CsPtFeF5 (Imma)

The starting structure is that of CsPdNiF5 (Imma), with Ni replaced by Fe, and Pd replaced by Pt.

Method
VASP relaxed the atoms and the lattice in PBE+U, with PBE PAW potentials (F, Fe_pv, Cs_sv, Pt), a 520 eV cutoff, Gaussian smearing of 0.05 eV, U = 5.3 eV on Fe d and 4×4×4 k-points along the computed cell's own vectors. r2SCAN was run once at that geometry, with no U, from the same starting spins. The spins are collinear and spin–orbit coupling is left out, so no moment has an orbital part. An atom's moment is the part within a sphere round it, so the atoms' moments needn't add up to the cell's. In a test, such moments on V to Ni lay typically 0.2 to 0.4 μB from measured ordered moments. In a test, a search of spin orders like the one below ended with antiparallel spins for three in four known antiferromagnets, and with parallel ones for seven in eight ferromagnets.

Computing times, on virtual CPUs of a shared Intel Xeon server
Method | k-points | Work | Runs | Total CPU time
PBE+U (VASP) | 4×4×4 | 1 cell of 16 atoms, relaxed | 6 | 5.4 h
r2SCAN (VASP) | 4×4×4 | 1 cell of 16 atoms, fixed geometry | 1 | 1.9 h
A total includes any relaxation, mostly from another method's geometry, and further runs for band edges, spin states, other properties or references, whose cells and meshes can differ.

The PBE+U formation energy is against the pure elements, each relaxed by the same method but with no U on Fe. It includes the fitted corrections of Wang et al. (2021) that the Materials Project uses: −0.462 eV for each F and −2.256 eV for each Fe. In a test on known compounds, such values lay typically 0.05 eV per atom from measured enthalpies, and over 0.18 in one case of ten. It doesn't show whether the crystal is stable against other compounds.

Results
Net spin moment of the 16-atom cell: PBE+U gives 0.00 μB, r2SCAN gives 0.00 μB
Formation energy: PBE+U gives −2.280 eV/atom
Volume: PBE+U gives 17.94 Å³ per atom

In PBE+U the state given has antiparallel spins that cancel, and a gap at the computed k-points. Its spins started with sizes of 5 μB on Fe. The crystal was first relaxed from a start with parallel spins, and one other pattern of signs was then tried at that geometry. That lay 6 meV per atom of Fe below the first state, so it was relaxed in its turn and is the one given. The first had parallel spins, with a net moment of 8.00 μB for this cell. So small a difference leaves the true order open. The relaxation kept the symmetry of the atoms and their starting spins. Any distortions of under 0.02 Å were then averaged out.

Structure
The crystal is orthorhombic (Imma). Its 16-atom cell in extended XYZ format, in Å:
16
Lattice="-3.4661 3.8078 5.4384 3.4661 -3.8078 5.4384 3.4661 3.8078 -5.4384" pbc="T T T"
F 1.845 4.291 4.137
F 5.312 -0.483 1.301
F 1.621 4.291 1.301
F 1.621 3.325 -1.301
F 1.621 -0.483 1.301
F -1.845 4.291 4.137
F 0 1.904 0.755
F 3.466 1.904 4.683
F 1.845 0.483 6.74
F 1.845 -0.483 4.137
Fe 0 3.808 0
Fe 0 0 0
Cs 3.466 1.904 1.189
Cs 0 1.904 4.249
Pt 1.733 1.904 -2.719
Pt 1.733 -1.904 2.719

Spin moments in μB, in the same order of atoms:
PBE+U: −0.02 −0.02 0.02 0.02 −0.02 −0.02 0.00 0.00 0.02 0.02 3.78 −3.78 0.00 0.00 0.00 0.00
r2SCAN: −0.03 −0.03 0.03 0.03 −0.03 −0.03 0.00 0.00 0.03 0.03 3.72 −3.72 0.00 0.00 0.00 0.00